Computed properties of Lu5Se4O (I4/mmm)

This crystal was derived from La5Se4S (I4/mmm) by replacing La by Lu, then replacing S by O.

Method
We optimised the atoms and lattice with plane-wave r2SCAN in our DFT code, keeping the symmetry. For comparison we relaxed it with PBEsol (our DFT code), the machine-learned potential SevenNet-l3i5 and SOGGA11 (VASP).

Computing times, on virtual CPUs of a shared AMD EPYC server
Method | k-points | One run
r2SCAN (our DFT code) | 8×8×8 | 2.1 min on 1 CPU
PBEsol (our DFT code) | 8×8×8 | 92 s on 1 CPU
SOGGA11 (VASP) | 8×8×8 | not given
r2SCAN+D3(BJ) (our DFT code) | 8×8×8 | 80 s on 1 CPU
HSE06 (our DFT code) | 8×8×8 | 99 s on 16 CPUs
SevenNet-l3i5 | n/a | under 1 s on 1 CPU
One run is the wall time to compute the 10-atom cell from scratch, at fixed geometry with those k-points, plus any analysis of its bands, orbitals and charges, which differs between methods.

A machine-learned potential finds that this structure, once disturbed, distorts and gains at least 94 meV per atom. SOGGA11 is a GGA of the Minnesota family, which keeps the gradient expansion to second order and was otherwise fitted to molecules. The density of states is a broadened average over interpolated bands, and can be 20% or more from the value at the Fermi level itself.

Structure
data_Lu5Se4O
_symmetry_space_group_name_H-M 'I4/mmm'
_symmetry_Int_Tables_number 139
_cell_length_a 3.846
_cell_length_b 3.846
_cell_length_c 27.958
_cell_angle_alpha 90
_cell_angle_beta 90
_cell_angle_gamma 90
loop_
_atom_site_label
_atom_site_fract_x
_atom_site_fract_y
_atom_site_fract_z
O1 0 0 0.5
Se1 0 0 0.1002
Se2 0 0 0.3094
Lu1 0 0 0
Lu2 0 0 0.2083
Lu3 0 0 0.4224

Properties
Property | r2SCAN | PBEsol | SevenNet-l3i5 | SOGGA11
Formation energy (eV/atom) | −1.902 | −1.766 | −1.714 | −1.745
Volume per atom (Å³) | 20.68 | 20.00 | 20.89 | 21.19
Bulk modulus (GPa) | n/a | n/a | 72 | n/a
Density of states at E_F (states/eV per atom) | 0.39 | 0.39 | n/a | 0.47
Highest phonon at Γ (cm⁻¹) | n/a | 445 | 518 | n/a

It has no band gap in r2SCAN, and the states at the Fermi level are mainly Lu d. It has none in HSE06 either.

Stability
At 0 K, PBEsol finds no imaginary vibration at the zone centre, though SevenNet-l3i5 finds it unstable, with imaginary vibration at the zone centre (down to 216i cm⁻¹).